Crystal record: MgCd2HgTe4 (Amm2)

The starting structure is that of HgTe (F-43m), with 1/2 of the Hg replaced by Cd and 1/4 of the Hg replaced by Mg in one ordered arrangement.

VASP relaxed the cell in PBE, with PBE PAW potentials (Mg, Cd, Te, Hg), a 450 eV cutoff, Gaussian smearing of 0.02 eV. A copy was also relaxed with the machine-learned potential PET-MAD-S 1.6.

Computing times, on virtual CPUs of a shared server
Method | k-points | One run
PBE (VASP) | 6×4×4 | 2.6 min on 1 CPU
PET-MAD-S 1.6 | n/a | under 1 s on 1 CPU
One run is the wall time to compute the 8-atom cell from scratch, at fixed geometry with those k-points, plus any analysis of its bands, orbitals and charges, which differs between methods.

Spin-orbit coupling is left out of the properties listed below, though the crystal holds Hg and Te.

The crystal is orthorhombic (Amm2). Its primitive cell in POSCAR format:
MgCd2HgTe4
1.0
4.6759 0 0
0 4.661 6.5959
0 -4.661 6.5959
Mg Cd Te Hg
1 2 4 1
Direct
0.5 0.4988 0.4988
0 0.498 0.0017
0 0.0017 0.498
0.5 0.8703 0.3783
0 0.8742 0.8742
0 0.3784 0.3784
0.5 0.3783 0.8703
0.5 0.0004 0.0004

Mg has 4 Te at 2.83 Å; Cd has 4 Te at 2.86 to 2.87 Å; Hg has 4 Te at 2.87 to 2.88 Å.

Band gap (eV): PBE gives 0.34
Formation energy (eV/atom): PBE gives −0.484, PET-MAD-S 1.6 gives −0.617
Volume per atom (Å³): PBE gives 35.94, PET-MAD-S 1.6 gives 34.87
Bulk modulus (GPa): PBE gives 35, PET-MAD-S 1.6 gives 38
Harmonic-mean electron mass (m_e): PBE gives 0.038
Harmonic-mean hole mass (m_e): PBE gives 0.10
Shear modulus (GPa): PBE gives 13, PET-MAD-S 1.6 gives 10
Highest TO phonon at Γ (cm⁻¹): PBE gives 239, PET-MAD-S 1.6 gives 251

In PBE the gap is direct; the valence edge is mainly Te p; the conduction edge is mainly Hg s, Te s and Cd s.

At 0 K, PBE finds no imaginary vibration at the zone centre.